Relaxed structures: Al2TaNbO8

Biaxial strain was applied to Al2TaNbO8 in the (010) plane. Positive strain is tensile. Indices refer to the conventional cell of the ordered crystal (Cm). The atoms and the rest of the lattice relaxed, so that the only stress is the imposed one.

Al2TaNbO8 (Cm), -2.4% biaxial strain in the (010) plane, relaxed in PBE (GPAW):
{"group": "Cm", "cell": {"a": 11.971, "b": 3.865, "c": 6.369, "beta": 107.73}, "sites": [["Al", "2a", 0.2041, 0, 0.8244], ["Al", "2a", 0.2953, 0.5, 0.1772], ["Nb", "2a", 0.106, 0, 0.234], ["O", "2a", 0.0588, 0, 0.8629], ["O", "2a", 0.1384, 0.5, 0.2035], ["O", "2a", 0.1413, 0, 0.5255], ["O", "2a", 0.2354, 0.5, 0.8551], ["O", "2a", 0.2645, 0, 0.144], ["O", "2a", 0.3588, 0.5, 0.4718], ["O", "2a", 0.3612, 0, 0.7973], ["O", "2a", 0.4422, 0.5, 0.1355], ["Ta", "2a", 0.394, 0.5, 0.7687]]}

Al2TaNbO8 (Cm), -1.2% biaxial strain in the (010) plane, relaxed in PBE (GPAW):
{"group": "Cm", "cell": {"a": 12.118, "b": 3.835, "c": 6.447, "beta": 107.73}, "sites": [["Al", "2a", 0.2025, 0, 0.8233], ["Al", "2a", 0.297, 0.5, 0.1787], ["Nb", "2a", 0.1055, 0, 0.2348], ["O", "2a", 0.058, 0, 0.8623], ["O", "2a", 0.14, 0.5, 0.204], ["O", "2a", 0.1408, 0, 0.5239], ["O", "2a", 0.2367, 0.5, 0.8562], ["O", "2a", 0.2633, 0, 0.1428], ["O", "2a", 0.3591, 0.5, 0.4734], ["O", "2a", 0.3595, 0, 0.7969], ["O", "2a", 0.443, 0.5, 0.1357], ["Ta", "2a", 0.3945, 0.5, 0.7681]]}

Al2TaNbO8 (Cm), +1.2% biaxial strain in the (010) plane, relaxed in PBE (GPAW):
{"group": "Cm", "cell": {"a": 12.413, "b": 3.775, "c": 6.604, "beta": 107.73}, "sites": [["Al", "2a", 0.2, 0, 0.8218], ["Al", "2a", 0.2998, 0.5, 0.1814], ["Nb", "2a", 0.1042, 0, 0.2369], ["O", "2a", 0.0563, 0, 0.8597], ["O", "2a", 0.1398, 0, 0.5211], ["O", "2a", 0.1424, 0.5, 0.205], ["O", "2a", 0.2388, 0.5, 0.8575], ["O", "2a", 0.2613, 0, 0.1411], ["O", "2a", 0.3572, 0, 0.796], ["O", "2a", 0.3598, 0.5, 0.4762], ["O", "2a", 0.4446, 0.5, 0.1372], ["Ta", "2a", 0.3958, 0.5, 0.766]]}

Al2TaNbO8 (Cm), +2.4% biaxial strain in the (010) plane, relaxed in PBE (GPAW):
{"group": "Cm", "cell": {"a": 12.56, "b": 3.745, "c": 6.682, "beta": 107.73}, "sites": [["Al", "2a", 0.1989, 0, 0.8214], ["Al", "2a", 0.301, 0.5, 0.1824], ["Nb", "2a", 0.1035, 0, 0.2386], ["O", "2a", 0.0554, 0, 0.8576], ["O", "2a", 0.1394, 0, 0.5201], ["O", "2a", 0.143, 0.5, 0.2055], ["O", "2a", 0.2397, 0.5, 0.8578], ["O", "2a", 0.2606, 0, 0.1404], ["O", "2a", 0.3567, 0, 0.7957], ["O", "2a", 0.36, 0.5, 0.4771], ["O", "2a", 0.4454, 0.5, 0.1388], ["Ta", "2a", 0.3965, 0.5, 0.7644]]}

Al2TaNbO8 (Cm), +2.4% biaxial strain in the (010) plane, other dimensions held, relaxed in PBE (GPAW):
{"group": "Cm", "cell": {"a": 12.56, "b": 3.805, "c": 6.682, "beta": 107.73}, "sites": [["Al", "2a", 0.1998, 0, 0.8217], ["Al", "2a", 0.2999, 0.5, 0.1822], ["Nb", "2a", 0.1042, 0, 0.2377], ["O", "2a", 0.0551, 0, 0.8567], ["O", "2a", 0.1405, 0, 0.5195], ["O", "2a", 0.1424, 0.5, 0.2058], ["O", "2a", 0.2404, 0.5, 0.859], ["O", "2a", 0.26, 0, 0.1395], ["O", "2a", 0.3574, 0, 0.7953], ["O", "2a", 0.3588, 0.5, 0.4777], ["O", "2a", 0.4457, 0.5, 0.1396], ["Ta", "2a", 0.3958, 0.5, 0.7654]]}
